Relaxed structures: Cr3PtN

In Cr3PtN, the spins of the Cr atoms were started parallel, alternating in sign from one plane of Cr to the next, or absent. Indices refer to the conventional cell of the ordered crystal (Pm-3m). The atoms, the lattice and the sizes of the moments relaxed in each state.

Cr3PtN (Pm-3m), spins ferromagnetic, relaxed in PBE (GPAW):
{"group": "Pm-3m", "cell": {"a": 3.838}, "sites": [["Cr", "3c", 0, 0.5, 0.5], ["N", "1b", 0.5, 0.5, 0.5], ["Pt", "1a", 0, 0, 0]]}

Cr3PtN (started in Pm-3m), spins alternating (111) planes, relaxed in PBE (GPAW):
{"group": "R-3m", "cell": {"a": 5.455, "c": 6.695}, "sites": [["Cr", "9e", 0, 0.5, 0], ["N", "3b", 0, 0, 0.5], ["Pt", "3a", 0, 0, 0]]}

Cr3PtN (Pm-3m), no spin, relaxed in PBE (GPAW):
{"group": "Pm-3m", "cell": {"a": 3.835}, "sites": [["Cr", "3c", 0, 0.5, 0.5], ["N", "1b", 0.5, 0.5, 0.5], ["Pt", "1a", 0, 0, 0]]}
